Relaxed structures: Rb2CdNiF6

One point defect at a time was put into Rb2CdNiF6: F vacancy; Rb vacancy; Cu interstitial. The perfect cell has 30 atoms. Its lattice was held, and the atoms relaxed.

A neutral F vacancy in Rb2CdNiF6 (Fm-3m), 30-atom cell, spin-polarized, not the ground state, relaxed in r2SCAN:
{"group": "Fmm2", "cell": {"a": 8.462, "b": 25.387, "c": 8.462}, "sites": [["Cd", "4a", 0, 0, 0.3142], ["Cd", "8c", 0, 0.1665, 0.8351], ["F", "4a", 0, 0, 0.5832], ["F", "8c", 0, 0.0788, 0.8434], ["F", "8c", 0, 0.0883, 0.3279], ["F", "8c", 0, 0.1662, 0.5719], ["F", "8c", 0, 0.1677, 0.096], ["F", "8c", 0, 0.2461, 0.3348], ["F", "8d", 0.2336, 0, 0.8401], ["F", "16e", 0.238, 0.1668, 0.3335], ["Ni", "4a", 0, 0, 0.8364], ["Ni", "8c", 0, 0.167, 0.3328], ["Rb", "8b", 0.25, 0.25, 0.0842], ["Rb", "16e", 0.2409, 0.084, 0.5822]]}

A neutral F vacancy in Rb2CdNiF6 (Fm-3m), 30-atom cell, spin-polarized, not the ground state, relaxed in PBEsol:
{"group": "Fmm2", "cell": {"a": 8.441, "b": 25.322, "c": 8.441}, "sites": [["Cd", "4a", 0, 0, 0.3256], ["Cd", "8c", 0, 0.1663, 0.8344], ["F", "4a", 0, 0, 0.5854], ["F", "8c", 0, 0.0784, 0.8503], ["F", "8c", 0, 0.0872, 0.3176], ["F", "8c", 0, 0.1643, 0.5706], ["F", "8c", 0, 0.1686, 0.0952], ["F", "8c", 0, 0.2464, 0.3355], ["F", "8d", 0.2353, 0, 0.8399], ["F", "16e", 0.2377, 0.1662, 0.3326], ["Ni", "4a", 0, 0, 0.8404], ["Ni", "8c", 0, 0.1666, 0.3313], ["Rb", "8b", 0.25, 0.25, 0.0834], ["Rb", "16e", 0.2415, 0.0841, 0.5828]]}

A neutral Rb vacancy in Rb2CdNiF6 (Fm-3m), 30-atom cell, spin-polarized, not the ground state, relaxed in r2SCAN:
{"group": "I-4m2", "cell": {"a": 5.984, "c": 25.387}, "sites": [["Cd", "2a", 0, 0, 0], ["Cd", "4e", 0, 0, 0.3298], ["F", "4e", 0, 0, 0.0883], ["F", "4e", 0, 0, 0.2427], ["F", "4e", 0, 0, 0.421], ["F", "8g", 0.2368, 0.2368, 0.5], ["F", "16j", 0.2288, 0.2408, 0.8362], ["Ni", "2b", 0, 0, 0.5], ["Ni", "4e", 0, 0, 0.167], ["Rb", "2d", 0, 0.5, 0.75], ["Rb", "4f", 0, 0.5, 0.0865], ["Rb", "4f", 0, 0.5, 0.5833]]}

A neutral Rb vacancy in Rb2CdNiF6 (Fm-3m), 30-atom cell, spin-polarized, not the ground state, relaxed in PBEsol:
{"group": "I-4m2", "cell": {"a": 5.968, "c": 25.322}, "sites": [["Cd", "2a", 0, 0, 0], ["Cd", "4e", 0, 0, 0.3297], ["F", "4e", 0, 0, 0.0877], ["F", "4e", 0, 0, 0.2428], ["F", "4e", 0, 0, 0.4214], ["F", "8g", 0.236, 0.236, 0.5], ["F", "16j", 0.2291, 0.2418, 0.8366], ["Ni", "2b", 0, 0, 0.5], ["Ni", "4e", 0, 0, 0.1668], ["Rb", "2d", 0, 0.5, 0.75], ["Rb", "4f", 0, 0.5, 0.0872], ["Rb", "4f", 0, 0.5, 0.5836]]}

A neutral Cu interstitial in Rb2CdNiF6 (Fm-3m), 30-atom cell, spin-polarized, not the ground state, relaxed in r2SCAN:
31
Lattice="4.2312 -4.2312 0 4.2312 4.2312 0 -4.2312 0 12.6937" pbc="T T T"
F 5.385 -1.789 0.001
F 2.823 -0.954 0.001
Cd 8.157 -0.233 0.001
Ni 4.531 -0.05 0.001
Cu 1.906 0.688 0.001
F 6.255 0.751 0.001
F 3.694 1.767 0.001
F 4.356 0.013 2.06
Rb 2.063 -2.068 2.329
F -0.157 0.02 2.373
Rb 2.088 2.217 2.541
F 4.171 -2.162 4.326
Ni -0.059 0.053 4.313
F 1.968 0.054 4.289
Cd 4.182 0.052 4.251
F 4.196 2.264 4.347
F 6.394 0.062 4.387
Rb 2.069 -2.06 6.329
F -0.027 0.058 6.28
F 4.205 0.058 6.416
Rb 2.069 2.172 6.368
F 2.162 0.062 8.309
F -0.035 2.264 8.35
F -0.06 -2.162 8.37
F -2.264 0.054 8.407
Cd -0.049 0.052 8.445
Ni 4.173 0.053 8.383
Rb 2.088 -2.014 10.156
F 4.074 0.02 10.323
Rb 2.063 2.163 10.368
F 0.124 0.013 10.636

A neutral Cu interstitial in Rb2CdNiF6 (Fm-3m), 30-atom cell, spin-polarized, not the ground state, relaxed in PBEsol:
31
Lattice="4.2203 -4.2203 0 4.2203 4.2203 0 -4.2203 0 12.6609" pbc="T T T"
F 5.173 -1.968 0.001
F 2.706 -0.972 0.001
Cd 8.171 -0.154 0.001
Ni 4.464 -0.088 0.001
Cu 1.988 0.713 0.001
F 6.217 0.661 0.001
F 3.717 1.894 0.001
F 4.302 -0.002 2.044
Rb 2.05 -2.089 2.342
F -0.084 0.032 2.272
Rb 2.09 2.242 2.526
F 1.974 0.063 4.249
Cd 4.177 0.055 4.248
F 4.17 -2.152 4.284
Ni -0.04 0.059 4.265
F 6.391 0.071 4.332
F 4.195 2.264 4.299
Rb 2.073 -2.05 6.31
F -0.02 0.061 6.251
F 4.2 0.061 6.413
Rb 2.073 2.171 6.353
F 2.17 0.071 8.331
F -0.05 -2.152 8.379
F -2.246 0.063 8.415
Cd -0.043 0.055 8.416
Ni 4.181 0.059 8.399
F -0.025 2.264 8.364
Rb 2.09 -1.978 10.137
Rb 2.05 2.131 10.322
F 4.136 0.032 10.392
F 0.082 -0.002 10.62
